Orthorhombic Mg3SiS from first principles

This crystal was derived from Ca3SiO (Imma) by replacing Ca by Mg, then replacing O by S.

We optimised the atoms and lattice with plane-wave r2SCAN in VASP, keeping the symmetry. For comparison we relaxed it with PBEsol (VASP) and the machine-learned potential MACE-MPA-0.

Computing times, on virtual CPUs of a shared Intel Xeon server
Method | k-points | One run
r2SCAN (VASP) | 7×7×7 | not given
r2SCAN (GPAW) | 7×7×7 | 13 min on 8 CPUs
PBEsol (VASP) | 7×7×7 | not given
revTPSS (VASP) | 7×7×7 | not given
HSE06 (VASP) | 6×6×6 | not given
M06-SX (VASP) | 4×4×4 | not given
MACE-MPA-0 | n/a | under 1 s on 1 CPU
One run is the wall time to compute the 10-atom cell from scratch, at fixed geometry with those k-points, plus any analysis of its bands, orbitals and charges, which differs between methods. HSE06 (VASP) takes its exact exchange from every second k-point along each axis.

An atom moved by 0.9 Å as the cell relaxed, so its bonds may not be those that it was built with. The cell's proportions changed by 23% as it relaxed. A machine-learned potential finds that this structure, once disturbed, distorts and gains at least 48 meV per atom. The formation energy's elemental references include the S8 molecule. The density of states is a broadened average over interpolated bands, and can be 20% or more from the value at the Fermi level itself.

The crystal is orthorhombic (Imma). Its primitive cell in JSON:
{"lattice_angstrom": [[-3.0305, 5.3593, 3.2969], [3.0305, -5.3593, 3.2969], [3.0305, 5.3593, -3.2969]], "species": ["S", "S", "Si", "Si", "Mg", "Mg", "Mg", "Mg", "Mg", "Mg"], "fractional": [[0.0, 0.0, 0.0], [0.5, 0.0, 0.5], [0.7717, 0.5217, 0.25], [0.2283, 0.4783, 0.75], [0.3761, 0.1261, 0.25], [0.6239, 0.8739, 0.75], [0.852, 0.5, 0.852], [0.148, 0.5, 0.148], [0.148, 0.0, 0.648], [0.852, 0.0, 0.352]]}

At 0 K, MACE-MPA-0 finds it unstable against strain.

Property | Method and value
Band gap (eV) | r2SCAN gives 0.07, PBEsol gives 0.00
Formation energy (eV/atom) | r2SCAN gives −0.545, PBEsol gives −0.458, MACE-MPA-0 gives −0.415
Volume per atom (Å³) | r2SCAN gives 21.42, PBEsol gives 21.28, MACE-MPA-0 gives 21.96
Density of states within 0.4 eV of E_F (states/eV per atom) | PBEsol gives 0.19